Computed properties of KZrTe2 (R3m)

The starting structure is a calculated one from the Alexandria database (agm005115516).

The geometry is from r2SCAN (our DFT code, 500 eV cutoff) under symmetry constraints. Values from the hybrid HSE06 (our DFT code), PBEsol (our DFT code) and the machine-learned potential PET-OMat-S follow a separate relaxation.

Computing times, on virtual CPUs of a shared AMD EPYC server
Method | k-points | One run
r2SCAN (our DFT code) | 11×11×11 | 94 s on 1 CPU
PBEsol (our DFT code) | 11×11×11 | 51 s on 1 CPU
r2SCAN+SOC (VASP) | 11×11×11 | not given
TPSS (VASP) | 11×11×11 | not given
TM (VASP) | 11×11×11 | not given
HSE06 (our DFT code) | 9×9×9 | 64 s on 8 CPUs
PET-OMat-S | n/a | under 1 s on 1 CPU
One run is the wall time to compute the 4-atom cell from scratch, at fixed geometry with those k-points, plus any analysis of its bands, orbitals and charges, which differs between methods.

The Fermi velocity is from interpolated bands, which at times puts it 10 to 20% too low. HSE06 tends to make a metal's bands too wide and its moments too large, so a GGA is often nearer to measurement. The density of states is a broadened average over interpolated bands, and can be 20% or more from the value at the Fermi level itself.

The crystal is trigonal, R3m (No. 160, hexagonal axes), with a = 4.153 Å, c = 25.421 Å. Its sites are K 3a (0, 0, 0.0001); Zr 3a (0, 0, 0.8317); Te 3a (0, 0, 0.4305), 3a (0, 0, 0.2333).

At 0 K, PBEsol finds no imaginary vibration at the zone centre.

Property | r2SCAN | HSE06 | PBEsol | PET-OMat-S
Formation energy (eV/atom) | −1.162 | −1.109 | −0.980 | −0.976
Volume per atom (Å³) | 31.65 | 31.22 | 30.14 | 32.03
Bulk modulus (GPa) | 37 | n/a | 38 | 33
Density of states at E_F (states/eV per atom) | 0.59 | 0.48 | 0.52 | n/a
Shear modulus (GPa) | 21 | n/a | 21 | 18
Debye temperature from elasticity (K) | 214 | n/a | 213 | 196
Highest phonon at Γ (cm⁻¹) | n/a | 228 | 226 | 205
Mean Fermi velocity (10⁵ m/s) | 3.8 | 4.7 | 4.2 | n/a

It has no band gap in r2SCAN, and the states at the Fermi level are mainly Zr d. It has none in HSE06 either.